Y3In2N5 (Immm)

Y3In2N5 was derived from Sc3In2N5 (Immm; itself made from ScN by substitution) by replacing Sc by Y.

How was it computed?
We optimised the atoms and lattice with plane-wave PBE in Quantum ESPRESSO, keeping the symmetry. We then ran mBJ (VASP) and LDA (VASP) on the result. For comparison we relaxed it with the machine-learned potential MACE-MPA-0.

Computing times, on virtual CPUs of a shared server
Method | k-points | One run
PBE (Quantum ESPRESSO) | 7×7×7 | 3 min on 8 CPUs
LDA (VASP) | 7×7×7 | not given
mBJ (VASP) | 7×7×7 | not given
MACE-MPA-0 | n/a | under 1 s on 1 CPU
One run is the wall time to compute the 10-atom cell from scratch, at fixed geometry with those k-points, plus any analysis of its bands, orbitals and charges, which differs between methods.

Where are the atoms?
data_Y3In2N5
_symmetry_space_group_name_H-M 'Immm'
_symmetry_Int_Tables_number 71
_cell_length_a 3.428
_cell_length_b 4.884
_cell_length_c 16.766
_cell_angle_alpha 90
_cell_angle_beta 90
_cell_angle_gamma 90
loop_
_atom_site_label
_atom_site_fract_x
_atom_site_fract_y
_atom_site_fract_z
N1 0 0.5 0.0998
N2 0.5 0 0
N3 0.5 0 0.2046
Y1 0 0 0.105
Y2 0 0 0.5
In1 0 0 0.3

Y has 6 N at 2.39 to 2.46 Å; In has 6 N at 2.35 to 2.44 Å.

What does the calculation predict?
Property | Method and value
Band gap (eV) | PBE gives 1.47, mBJ gives 2.29, LDA gives 1.37
Formation energy (eV/atom) | PBE gives −0.921, MACE-MPA-0 gives −0.939
Volume per atom (Å³) | PBE gives 14.04, MACE-MPA-0 gives 14.09
Bulk modulus (GPa) | MACE-MPA-0 gives 153
Harmonic-mean electron mass (m_e) | LDA gives 0.699

In PBE the gap is indirect; the valence edge is mainly N p.

What is known of its stability?
At 0 K, MACE-MPA-0 finds no imaginary vibration in a supercell of 80 atoms.